Relaxed structures: Mg2Zn3O5

The amount of Ga in Mg2Zn3O5 was varied, by putting it in place of one Zn atom (site 3 of 3) in cells of 30 and 20 atoms. In each cell the atoms and the lattice relaxed.

Ga substituting for Zn (site 3 of 3) in Mg2Zn3O5 (R3m), 11.1% Ga, relaxed in PBEsol (VASP):
30
Lattice="4.8582 -2.8049 -0.0007 4.8578 2.8042 -0.0004 -1.6209 0.9358 13.1757" pbc="T T T"
O 6.547 -0.041 2.023
O 3.238 0.081 2.023
O 4.788 2.764 2.023
Ga 3.238 1.87 2.632
Zn 1.619 -0.935 2.654
Zn 4.858 -0.935 2.654
O 3.238 1.87 4.534
O 1.619 -0.935 4.631
O 4.858 -0.935 4.631
Mg 3.238 -1.858 5.258
Mg 1.609 0.929 5.259
Mg 4.868 0.929 5.258
O 1.626 0.94 7.223
O 4.85 0.939 7.222
O 8.096 0.926 7.222
Mg 0.003 0.002 7.905
Mg 3.238 -0.004 7.904
Mg 6.473 0.002 7.906
O 0 0.001 9.872
O 3.238 -0.001 9.872
O 6.475 0.001 9.874
Zn 1.618 -0.933 10.549
Zn 4.856 -0.935 10.548
Zn 3.238 1.87 10.545
O 1.618 -0.93 12.538
O 4.853 -0.936 12.537
O 3.24 1.868 12.535
Zn 1.618 0.937 13.145
Zn 4.856 0.935 13.144
Zn 8.094 0.934 13.144

Ga substituting for Zn (site 3 of 3) in Mg2Zn3O5 (R3m), 16.7% Ga, relaxed in PBEsol (VASP):
20
Lattice="-3.249 0 0 1.6245 -2.8137 0 -1.6245 -0.9379 26.3571" pbc="T T T"
O -1.624 -2.814 2.047
Ga -1.624 -0.938 2.651
O -1.624 -0.938 4.59
Mg 0 -1.876 5.299
O 0 -1.876 7.24
Mg -1.624 -2.814 7.957
O -1.624 -2.814 9.904
Zn -1.624 -0.938 10.603
O -1.624 -0.938 12.561
Zn -3.249 -1.876 13.214
O -3.249 -1.876 15.188
Zn -1.624 -2.814 15.833
O -1.624 -2.814 17.814
Mg -1.624 -0.938 18.41
O -1.624 -0.938 20.403
Mg -3.249 -1.876 21.033
O -3.249 -1.876 23.028
Zn -1.624 -2.814 23.653
O -1.624 -2.814 25.677
Zn -1.624 -0.938 26.233
